Relaxed structures: Ca5Ga

In Ca5Ga, every Ca atom was replaced by Sr or Ba. Each began in the structure of Ca5Ga, and the atoms and the lattice relaxed within its symmetry.

Ca5Ga (P4/mmm), relaxed in PBEsol (our DFT code):
{"group": "P4/mmm", "cell": {"a": 3.715, "c": 15.038}, "sites": [["Ca", "1a", 0, 0, 0], ["Ca", "2g", 0, 0, 0.3841], ["Ca", "2h", 0.5, 0.5, 0.1902], ["Ga", "1d", 0.5, 0.5, 0.5]]}

Ca5Ga (P4/mmm), relaxed in AM05 (VASP):
{"group": "P4/mmm", "cell": {"a": 3.732, "c": 15.137}, "sites": [["Ca", "1a", 0, 0, 0], ["Ca", "2g", 0, 0, 0.384], ["Ca", "2h", 0.5, 0.5, 0.1904], ["Ga", "1d", 0.5, 0.5, 0.5]]}

Sr5Ga (P4/mmm), relaxed in PBEsol (our DFT code):
{"group": "P4/mmm", "cell": {"a": 3.993, "c": 16.303}, "sites": [["Ga", "1d", 0.5, 0.5, 0.5], ["Sr", "1a", 0, 0, 0], ["Sr", "2g", 0, 0, 0.3902], ["Sr", "2h", 0.5, 0.5, 0.193]]}

Sr5Ga (P4/mmm), relaxed in AM05 (VASP):
{"group": "P4/mmm", "cell": {"a": 4.026, "c": 16.408}, "sites": [["Ga", "1d", 0.5, 0.5, 0.5], ["Sr", "1a", 0, 0, 0], ["Sr", "2g", 0, 0, 0.3902], ["Sr", "2h", 0.5, 0.5, 0.1934]]}

Ba5Ga (P4/mmm), relaxed in AM05 (VASP):
{"group": "P4/mmm", "cell": {"a": 4.167, "c": 17.462}, "sites": [["Ba", "1a", 0, 0, 0], ["Ba", "2g", 0, 0, 0.3941], ["Ba", "2h", 0.5, 0.5, 0.1921], ["Ga", "1d", 0.5, 0.5, 0.5]]}

Sr5Ga (P4/mmm), held on the lattice of Ca5Ga, relaxed in r2SCAN (our DFT code):
{"group": "P4/mmm", "cell": {"a": 3.765, "c": 15.389}, "sites": [["Ga", "1d", 0.5, 0.5, 0.5], ["Sr", "1a", 0, 0, 0], ["Sr", "2g", 0, 0, 0.3862], ["Sr", "2h", 0.5, 0.5, 0.1913]]}

Sr5Ga (P4/mmm), held on the lattice of Ca5Ga, relaxed in PBEsol (our DFT code):
{"group": "P4/mmm", "cell": {"a": 3.715, "c": 15.039}, "sites": [["Ga", "1d", 0.5, 0.5, 0.5], ["Sr", "1a", 0, 0, 0], ["Sr", "2g", 0, 0, 0.3836], ["Sr", "2h", 0.5, 0.5, 0.1897]]}

Sr5Ga (P4/mmm), held on the lattice of Ca5Ga, relaxed in AM05 (VASP):
{"group": "P4/mmm", "cell": {"a": 3.732, "c": 15.137}, "sites": [["Ga", "1d", 0.5, 0.5, 0.5], ["Sr", "1a", 0, 0, 0], ["Sr", "2g", 0, 0, 0.384], ["Sr", "2h", 0.5, 0.5, 0.1903]]}
